Relaxed structures: LiMnO2

In LiMnO2, every Mn atom was replaced by Cr, Fe or Co. Each began in the structure of LiMnO2, and the atoms and the lattice relaxed within its symmetry.

LiMnO2 (P2/c), spin-polarized, relaxed in r2SCAN:
{"group": "P2/c", "cell": {"a": 2.794, "b": 5.709, "c": 5.362, "beta": 121.39}, "sites": [["Li", "2e", 0, 0.1178, 0.75], ["Mn", "2e", 0, 0.3654, 0.25], ["O", "2f", 0.5, 0.1412, 0.25], ["O", "2f", 0.5, 0.3992, 0.75]]}

LiMnO2 (P2/c), spin-polarized, relaxed in HSE06:
{"group": "P2/c", "cell": {"a": 2.791, "b": 5.713, "c": 5.377, "beta": 121.26}, "sites": [["Li", "2e", 0, 0.1167, 0.25], ["Mn", "2e", 0, 0.3652, 0.75], ["O", "2f", 0.5, 0.1421, 0.75], ["O", "2f", 0.5, 0.4011, 0.25]]}

LiMnO2 (P2/c), spin-polarized, relaxed in r2SCANh:
{"group": "P2/c", "cell": {"a": 2.793, "b": 5.705, "c": 5.346, "beta": 121.48}, "sites": [["Li", "2e", 0, 0.1171, 0.75], ["Mn", "2e", 0, 0.3648, 0.25], ["O", "2f", 0.5, 0.1411, 0.25], ["O", "2f", 0.5, 0.4004, 0.75]]}

LiCrO2 (P2/c), spin-polarized, relaxed in PBEsol:
{"group": "P2/c", "cell": {"a": 2.84, "b": 6.026, "c": 4.819, "beta": 124.8}, "sites": [["Cr", "2e", 0, 0.3644, 0.75], ["Li", "2e", 0, 0.0947, 0.25], ["O", "2f", 0.5, 0.1466, 0.75], ["O", "2f", 0.5, 0.396, 0.25]]}

LiFeO2 (P2/c), spin-polarized, relaxed in PBEsol:
{"group": "P2/c", "cell": {"a": 2.946, "b": 6.019, "c": 4.894, "beta": 126.44}, "sites": [["Fe", "2e", 0, 0.3435, 0.25], ["Li", "2e", 0, 0.1151, 0.75], ["O", "2f", 0.5, 0.1429, 0.25], ["O", "2f", 0.5, 0.3913, 0.75]]}

LiFeO2 (P2/c), spin-polarized, relaxed in HSE06:
{"group": "P2/c", "cell": {"a": 2.958, "b": 6.069, "c": 4.967, "beta": 126.3}, "sites": [["Fe", "2e", 0, 0.3509, 0.25], ["Li", "2e", 0, 0.1051, 0.75], ["O", "2f", 0.5, 0.1446, 0.25], ["O", "2f", 0.5, 0.3969, 0.75]]}

LiFeO2 (P2/c), spin-polarized, relaxed in r2SCANh:
{"group": "P2/c", "cell": {"a": 2.953, "b": 6.03, "c": 4.96, "beta": 126.24}, "sites": [["Fe", "2e", 0, 0.3499, 0.25], ["Li", "2e", 0, 0.1071, 0.75], ["O", "2f", 0.5, 0.1433, 0.25], ["O", "2f", 0.5, 0.3951, 0.75]]}

LiCoO2 (Pmmn), relaxed in PBEsol:
{"group": "Pmmn", "origin": 2, "cell": {"a": 2.823, "b": 3.819, "c": 5.91}, "sites": [["Co", "2a", 0.25, 0.25, 0.3622], ["Li", "2a", 0.25, 0.25, 0.9052], ["O", "2b", 0.25, 0.75, 0.4183], ["O", "2b", 0.25, 0.75, 0.8478]]}

LiCoO2 (Pmmn), relaxed in r2SCAN:
{"group": "Pmmn", "origin": 2, "cell": {"a": 2.819, "b": 3.832, "c": 5.91}, "sites": [["Co", "2a", 0.25, 0.25, 0.3649], ["Li", "2a", 0.25, 0.25, 0.906], ["O", "2b", 0.25, 0.75, 0.4122], ["O", "2b", 0.25, 0.75, 0.8471]]}

LiCoO2 (Pmmn), relaxed in HSE06:
{"group": "Pmmn", "origin": 2, "cell": {"a": 2.806, "b": 3.818, "c": 5.93}, "sites": [["Co", "2a", 0.25, 0.25, 0.3673], ["Li", "2a", 0.25, 0.25, 0.9086], ["O", "2b", 0.25, 0.75, 0.4117], ["O", "2b", 0.25, 0.75, 0.844]]}
